Computed properties of ZrRh8 (I4/mmm)

This crystal was modelled from TaIr8 (I4/mmm) by replacing Ta by Zr, then replacing Ir by Rh.

The geometry is from r2SCAN (VASP, 450 eV cutoff) under symmetry constraints. Values from PBEsol (VASP) and the machine-learned potential PET-OMat-S follow a separate relaxation.

Computing times, on virtual CPUs of a shared Intel Xeon server
Method | k-points | One run
r2SCAN (VASP) | 8×8×8 | not given
r2SCAN (GPAW) | 8×8×8 | 7.2 min on 8 CPUs
PBEsol (VASP) | 8×8×8 | not given
MS-PBEl (VASP) | 8×8×8 | not given
LAK (VASP) | 8×8×8 | not given
PET-OMat-S | n/a | under 1 s on 1 CPU
PBEsol+DMFT (w2dynamics) | 10×10×10 | not given
One run is the wall time to compute the 9-atom cell from scratch, at fixed geometry with those k-points, plus any analysis of its bands, orbitals and charges, which differs between methods. DMFT's k-points and times are for primitive cells, which can have fewer atoms, and one run covers its bands and all the iterations of its loop.

The density of states is a broadened average over interpolated bands, and can be 20% or more from the value at the Fermi level itself.

Tetragonal, I4/mmm (No. 139), with a = 8.223 Å, c = 3.855 Å
Zr 2a (0, 0, 0)
Rh 8h (0.331, 0.331, 0), 8i (0, 0.336, 0)

Property | r2SCAN | PBEsol | PET-OMat-S
Formation energy (eV/atom) | −0.271 | −0.240 | −0.247
Volume per atom (Å³) | 14.48 | 14.18 | 14.77
Bulk modulus (GPa) | n/a | n/a | 221
Density of states at E_F (states/eV per atom) | 1.27 | 1.37 | n/a

It has no band gap in r2SCAN, and the states at the Fermi level are mainly Rh d. The tight-binding model GFN1-xTB disagrees on the bulk modulus, giving 161 GPa. Dynamical mean-field theory (PBEsol+DMFT in w2dynamics; U = 4.5 eV and J = 0.67 eV on Rh d) describes the paramagnet at 600 K. Such results depend on U and J. The paramagnet is a Fermi liquid. It has a mass enhancement of 1.2 and no large unscreened d moment.

At 0 K, PET-OMat-S finds no imaginary vibration in a supercell of 72 atoms.